Relaxed structures: Mo4SSe7

In Mo4SSe7, one Se atom in 21 (site 7 of 7) was replaced by Cl or As. All runs used one cell of 36 atoms, in which the atoms and the lattice relaxed.

Cl substituting for Se (site 7 of 7) in Mo4SSe7 (P3m1), 1 in 21, relaxed in PBE+D3(BJ) (GPAW):
{"group": "P31m", "cell": {"a": 5.634, "c": 25.173}, "sites": [["Cl", "1a", 0, 0, 0.4417], ["Mo", "1a", 0, 0, 0.1261], ["Mo", "1a", 0, 0, 0.6199], ["Mo", "2b", "1/3", "2/3", 0.1261], ["Mo", "2b", "1/3", "2/3", 0.6199], ["Mo", "3c", 0, 0.3333, 0.8733], ["Mo", "3c", 0, 0.3378, 0.3786], ["S", "3c", 0, 0.3331, 0.5596], ["Se", "1a", 0, 0, 0.312], ["Se", "1a", 0, 0, 0.8064], ["Se", "1a", 0, 0, 0.9402], ["Se", "2b", "1/3", "2/3", 0.3112], ["Se", "2b", "1/3", "2/3", 0.4462], ["Se", "2b", "1/3", "2/3", 0.8064], ["Se", "2b", "1/3", "2/3", 0.9402], ["Se", "3c", 0, 0.3332, 0.193], ["Se", "3c", 0, 0.3333, 0.6874], ["Se", "3c", 0, 0.3334, 0.0592]]}

As substituting for Se (site 7 of 7) in Mo4SSe7 (P3m1), 1 in 21, relaxed in PBE+D3(BJ) (GPAW):
{"group": "P31m", "cell": {"a": 5.648, "c": 25.104}, "sites": [["As", "1a", 0, 0, 0.4468], ["Mo", "1a", 0, 0, 0.1263], ["Mo", "1a", 0, 0, 0.6192], ["Mo", "2b", "1/3", "2/3", 0.1264], ["Mo", "2b", "1/3", "2/3", 0.6187], ["Mo", "3c", 0, 0.3333, 0.873], ["Mo", "3c", 0, 0.3335, 0.3794], ["S", "3c", 0, 0.3313, 0.5586], ["Se", "1a", 0, 0, 0.3129], ["Se", "1a", 0, 0, 0.8061], ["Se", "1a", 0, 0, 0.94], ["Se", "2b", "1/3", "2/3", 0.3121], ["Se", "2b", "1/3", "2/3", 0.4459], ["Se", "2b", "1/3", "2/3", 0.8061], ["Se", "2b", "1/3", "2/3", 0.9399], ["Se", "3c", 0, 0.3332, 0.1933], ["Se", "3c", 0, 0.3334, 0.0595], ["Se", "3c", 0, 0.3341, 0.6863]]}
